Monoclinic SnGeBi2Sb2Te8 from first principles

SnGeBi2Sb2Te8 was built from SnGeBi4Te8 (Cm; itself made from GeSb2Te4 by substitution) by replacing 50% of the Bi by Sb in an ordered pattern.

Method
Structure relaxed by PBE+D3(BJ) in the program VASP. Also run on that structure: the hybrid HSE06@PBE (GPAW) and PBE+D3 (Quantum ESPRESSO).

Computing times, on virtual CPUs of a shared server
Method | k-points | One run
PBE+D3(BJ) (VASP) | 5×3×5 | not given
PBE+D3 (Quantum ESPRESSO) | 5×3×5 | 5.8 min on 12 CPUs
HSE06@PBE (GPAW) | 3×2×3 | not given
One run is the wall time to compute the 14-atom cell from scratch, at fixed geometry with those k-points, plus any analysis of its bands, orbitals and charges, which differs between methods.

The HSE06@PBE k-mesh misses a band edge, which was reached by a step of 0.20 eV along the PBE+D3(BJ) bands. Spin-orbit coupling is left out of the properties listed below, though the crystal holds Bi and Te.

Structure
The crystal is monoclinic (Cm). Its primitive cell in POSCAR format:
SnGeBi2Sb2Te8
1.0
0 4.3212 0
-0.681 0 7.4743
13.7711 -2.1606 -0.0449
Ge Sn Te Sb Bi
1 1 8 2 2
Direct
0.3526 0.7831 0.7053
0.8551 0.2847 0.7102
0.2989 0.4446 0.5977
0.2043 0.0777 0.4087
0.0678 0.3584 0.1357
0.4332 0.1481 0.8663
0.7993 0.9203 0.5987
0.7058 0.5604 0.4115
0.5683 0.8538 0.1367
0.9338 0.6401 0.8676
0.6423 0.216 0.2846
0.4973 0.4995 0.9946
0.1436 0.7137 0.2872
0.9976 0.9995 0.9951

Sn has 6 Te at 2.98 to 3.28 Å; Ge has 6 Te at 2.82 to 3.36 Å; Bi has 6 Te at 3.05 to 3.24 Å.

Properties
Band gap (eV): HSE06@PBE gives 0.25, PBE+D3 gives 0.17
Formation energy (eV/atom): PBE+D3(BJ) gives −0.175
Volume per atom (Å³): PBE+D3(BJ) gives 31.76